Relaxed structures: AsGa2AlN4

Hydrostatic pressure was applied to AsGa2AlN4. The atoms and the lattice relaxed at each pressure.

AsGa2AlN4 (P-4m2), at 3 GPa, relaxed in PBEsol (Quantum ESPRESSO):
{"group": "P-4m2", "cell": {"a": 3.193, "c": 9.329}, "sites": [["Al", "1c", 0.5, 0.5, 0.5], ["As", "1b", 0.5, 0.5, 0], ["Ga", "2e", 0, 0, 0.2705], ["N", "2g", 0, 0.5, 0.3904], ["N", "2g", 0, 0.5, 0.8477]]}

AsGa2AlN4 (P-4m2), at 6 GPa, relaxed in PBEsol (Quantum ESPRESSO):
{"group": "P-4m2", "cell": {"a": 3.173, "c": 9.293}, "sites": [["Al", "1c", 0.5, 0.5, 0.5], ["As", "1b", 0.5, 0.5, 0], ["Ga", "2e", 0, 0, 0.2705], ["N", "2g", 0, 0.5, 0.3903], ["N", "2g", 0, 0.5, 0.8478]]}

AsGa2AlN4 (P-4m2), at 9 GPa, relaxed in PBEsol (Quantum ESPRESSO):
{"group": "P-4m2", "cell": {"a": 3.155, "c": 9.263}, "sites": [["Al", "1c", 0.5, 0.5, 0.5], ["As", "1b", 0.5, 0.5, 0], ["Ga", "2e", 0, 0, 0.2705], ["N", "2g", 0, 0.5, 0.3903], ["N", "2g", 0, 0.5, 0.8478]]}

AsGa2AlN4 (P-4m2), at 12 GPa, relaxed in PBEsol (Quantum ESPRESSO):
{"group": "P-4m2", "cell": {"a": 3.136, "c": 9.237}, "sites": [["Al", "1c", 0.5, 0.5, 0.5], ["As", "1b", 0.5, 0.5, 0], ["Ga", "2e", 0, 0, 0.2705], ["N", "2g", 0, 0.5, 0.3903], ["N", "2g", 0, 0.5, 0.8479]]}
